Mo2BC2 (Imm2)

This crystal was built from W2B3 (Imm2) by replacing 66.7% of the B by C in an ordered pattern, then replacing W by Mo.

VASP relaxed the cell in r2SCAN, with PBE PAW potentials (B, C, Mo_sv), a 520 eV cutoff, Gaussian smearing of 0.1 eV. A copy was also relaxed with PBEsol (VASP), the machine-learned potential PET-MAD-S 1.6 and optPBE-vdW (VASP).

Computing times, on virtual CPUs of a shared Intel Xeon server
Method | k-points | One run
r2SCAN (VASP) | 13×13×13 | not given
r2SCAN (GPAW) | 13×13×13 | 4 min on 8 CPUs
PBEsol (VASP) | 13×13×13 | not given
optPBE-vdW (VASP) | 13×13×13 | not given
PET-MAD-S 1.6 | n/a | 1 s on 1 CPU
PBEsol+DMFT (w2dynamics) | 16×16×16 | not given
One run is the wall time to compute the 5-atom cell from scratch, at fixed geometry with those k-points, plus any analysis of its bands, orbitals and charges, which differs between methods. DMFT's k-points and times are for primitive cells, which can have fewer atoms, and one run covers its bands and all the iterations of its loop.

The formation energy's elemental references include diamond-cubic C. optPBE-vdW is a nonlocal van der Waals functional whose exchange was fitted to molecular dimers. The density of states is a broadened average over interpolated bands, and can be 20% or more from the value at the Fermi level itself.

{"space_group": "Imm2 (No. 44)", "abc_angstrom": [2.85, 3.252, 10.043], "angles": [90, 90, 90], "sites": [["B", "2a", 0, 0, 0.5876], ["C", "2a", 0, 0, 0.4246], ["C", "2b", 0, 0.5, 0.1727], ["Mo", "2a", 0, 0, 0.9947], ["Mo", "2b", 0.5, 0, 0.2592]]}

Property | r2SCAN | PBEsol | PET-MAD-S 1.6 | optPBE-vdW
Formation energy (eV/atom) | 0.230 | 0.167 | 0.156 | 0.220
Volume per atom (Å³) | 9.31 | 9.12 | 9.21 | 9.48
Bulk modulus (GPa) | n/a | n/a | 298 | n/a
Density of states within 0.4 eV of E_F (states/eV per atom) | 0.48 | 0.48 | n/a | 0.53

It has no band gap in r2SCAN, and the states at the Fermi level are mainly Mo d. Dynamical mean-field theory (PBEsol+DMFT in w2dynamics; U = 3.2 eV and J = 0.53 eV on Mo d) describes the paramagnet at 600 K. Such results depend on U and J. The paramagnet is a Fermi liquid. It has a mass enhancement of 1.1 and no large unscreened d moment.

At 0 K, PET-MAD-S 1.6 finds it unstable, with imaginary vibration in a supercell of 40 atoms (down to 88i cm⁻¹). In r2SCAN it is unstable against its elements.